Relaxed structures: BiTe

Biaxial strain was applied to BiTe in the (0001) plane. Positive strain is tensile. The atoms and the rest of the lattice relaxed, so that the only stress is the imposed one.

BiTe (P-3m1), -1.6% biaxial strain in the (0001) plane, relaxed in PBE+D3(BJ) (VASP):
{"group": "P-3m1", "cell": {"a": 4.356, "c": 24.254}, "sites": [["Bi", "2c", 0, 0, 0.1243], ["Bi", "2d", "1/3", "2/3", 0.2915], ["Bi", "2d", "1/3", "2/3", 0.5354], ["Te", "2c", 0, 0, 0.3642], ["Te", "2d", "1/3", "2/3", 0.0524], ["Te", "2d", "1/3", "2/3", 0.7916]]}

BiTe (P-3m1), -0.8% biaxial strain in the (0001) plane, relaxed in PBE+D3(BJ) (VASP):
{"group": "P-3m1", "cell": {"a": 4.391, "c": 24.031}, "sites": [["Bi", "2c", 0, 0, 0.1242], ["Bi", "2d", "1/3", "2/3", 0.2915], ["Bi", "2d", "1/3", "2/3", 0.5354], ["Te", "2c", 0, 0, 0.3642], ["Te", "2d", "1/3", "2/3", 0.0524], ["Te", "2d", "1/3", "2/3", 0.7916]]}

BiTe (P-3m1), +1.6% biaxial strain in the (0001) plane, other dimensions held, relaxed in PBE+D3(BJ) (VASP):
{"group": "P-3m1", "cell": {"a": 4.497, "c": 23.847}, "sites": [["Bi", "2c", 0, 0, 0.1246], ["Bi", "2d", "1/3", "2/3", 0.2913], ["Bi", "2d", "1/3", "2/3", 0.5348], ["Te", "2c", 0, 0, 0.3627], ["Te", "2d", "1/3", "2/3", 0.054], ["Te", "2d", "1/3", "2/3", 0.7914]]}
